Relaxed structures: Fe2PtPd

Superlattices of Fe2PtPd and Fe2MnPd were built with (001) interfaces. Each has n planes of Pt and then n of Mn, and n was varied. Indices refer to the conventional cell of the ordered crystal (Pmmm). On the tetragonal axes of the simpler crystal in which Pd and Pt aren't told apart, (001) is of the type {100}. Each stands free: its atoms and lattice relaxed, so the two kinds of layer share one in-plane lattice. The two pure crystals are given unstrained, in the same structure.

Fe4MnPtPd2 (Pmmm), 1 + 1 superlattice, spin-polarized, relaxed in PBEsol (Quantum ESPRESSO):
{"group": "Pmmm", "cell": {"a": 2.653, "b": 3.619, "c": 10.653}, "sites": [["Fe", "2q", 0, 0, 0.1147], ["Fe", "2q", 0, 0, 0.3712], ["Mn", "1f", 0.5, 0.5, 0], ["Pd", "2t", 0.5, 0.5, 0.2428], ["Pt", "1h", 0.5, 0.5, 0.5]]}

Fe4MnPtPd2 (Pmmm), 2 + 2 superlattice, spin-polarized, relaxed in PBEsol (Quantum ESPRESSO):
{"group": "Pmmm", "cell": {"a": 2.656, "b": 3.619, "c": 21.255}, "sites": [["Fe", "2q", 0, 0, 0.0644], ["Fe", "2q", 0, 0, 0.1793], ["Fe", "2q", 0, 0, 0.308], ["Fe", "2q", 0, 0, 0.4359], ["Mn", "2t", 0.5, 0.5, 0.1212], ["Pd", "1f", 0.5, 0.5, 0], ["Pd", "1h", 0.5, 0.5, 0.5], ["Pd", "2t", 0.5, 0.5, 0.2433], ["Pt", "2t", 0.5, 0.5, 0.3723]]}
